Trigonal HfW4Se5Te5 from first principles

HfW4Se5Te5 was built from HfTi4Se5Te5 (P3m1; itself made from HfTi4Se10 by substitution) by replacing Ti by W.

r2SCAN+rVV10: meta-GGA DFT (VASP), gave the structure
HSE06: hybrid DFT (VASP), at the r2SCAN+rVV10 geometry

Computing times, on virtual CPUs of a shared Intel Xeon server
Method | k-points | One run
r2SCAN+rVV10 (VASP) | 10×10×1 | 2.9 min on 16 CPUs
SCAN+rVV10 (VASP) | 10×10×1 | 7.8 min on 2 CPUs
HSE06 (VASP) | 10×10×1 | 42 min on 16 CPUs
One run is the wall time to compute the 15-atom cell from scratch, at fixed geometry with those k-points, plus any analysis of its bands, orbitals and charges, which differs between methods. HSE06 (VASP) takes its exact exchange from every second k-point along each axis.

A machine-learned potential finds that this structure, once disturbed, distorts and gains at least 134 meV per atom. HSE06 tends to make a metal's bands too wide and its moments too large, so a GGA is often nearer to measurement. The density of states is a broadened average over interpolated bands, and can be 20% or more from the value at the Fermi level itself.

The crystal is trigonal (P3m1). Its primitive cell in POSCAR format:
HfW4Se5Te5
1.0
3.5174 0 0
-1.7587 3.0462 0
0 0 33.5536
W Se Te Hf
4 5 5 1
Direct
0 0 0.2817
0 0 0.0996
0 0 0.9177
0 0 0.6983
0.6667 0.3333 0.2355
0.6667 0.3333 0.0527
0.6667 0.3333 0.6523
0.3333 0.6667 0.1464
0.3333 0.6667 0.9637
0.6667 0.3333 0.8622
0.6667 0.3333 0.4415
0.3333 0.6667 0.7537
0.3333 0.6667 0.5579
0.3333 0.6667 0.337
0 0 0.4998

Property | r2SCAN+rVV10 | HSE06
Formation energy (eV/atom) | −0.238 | n/a
Volume per atom (Å³) | 23.97 | n/a
Density of states within 0.4 eV of E_F (states/eV per atom) | 0.48 | 0.34

It has no band gap in r2SCAN+rVV10. It has none in HSE06 either.